Crystal record: MgAlInS2Te2 (C2)

MgAlInS2Te2 was derived from CdGa2S2Te2 (C2; itself made from CdGa2S4 by substitution) by replacing 50% of the Ga by Al in an ordered pattern, then replacing Ga by In, then replacing Cd by Mg.

Method
The geometry is from r2SCAN (VASP, 450 eV cutoff) under symmetry constraints. Single-point runs followed with the hybrid HSE06@PBE (GPAW). Values from PBEsol (VASP) follow a separate relaxation.

Computing times, on virtual CPUs of a shared Intel Xeon server
Method | k-points | One run
r2SCAN (VASP) | 5×5×6 | not given
r2SCAN (GPAW) | 5×5×6 | 5.9 min on 4 CPUs
PBEsol (VASP) | 5×5×6 | not given
mBJ (VASP) | 5×5×6 | not given
HSE06@PBE (GPAW) | 3×3×4 | 2 min on 2 CPUs
One run is the wall time to compute the 7-atom cell from scratch, at fixed geometry with those k-points, plus any analysis of its bands, orbitals and charges, which differs between methods.

Spin-orbit coupling is left out of the properties listed below, though the crystal holds Te. The formation energy's elemental references include the S8 molecule.

Properties
Property | Method and value
Band gap (eV) | r2SCAN gives 1.90, HSE06@PBE gives 2.19, PBEsol gives 1.49
Formation energy (eV/atom) | r2SCAN gives −0.923, PBEsol gives −0.720
Volume per atom (Å³) | r2SCAN gives 29.17, PBEsol gives 28.26
Harmonic-mean electron mass (m_e) | r2SCAN gives 0.277, PBEsol gives 0.236

In r2SCAN the gap is indirect; the valence edge is mainly Te p.

Stability
At 0 K, PBEsol finds no imaginary vibration at the zone centre.

Structure
The crystal is monoclinic (C2). Its primitive cell in JSON:
{"lattice_angstrom": [[4.1847, -5.5065, -0.0742], [4.1847, 5.5065, -0.0742], [-4.258, 0.0, 4.5065]], "species": ["S", "S", "Al", "In", "Mg", "Te", "Te"], "fractional": [[0.6373, 0.9076, 0.0531], [0.0924, 0.3627, 0.9469], [0.7653, 0.2347, 0.5], [0.4976, 0.5024, 0.0], [0.9762, 0.0238, 0.0], [0.9133, 0.6321, 0.5158], [0.3679, 0.0867, 0.4842]]}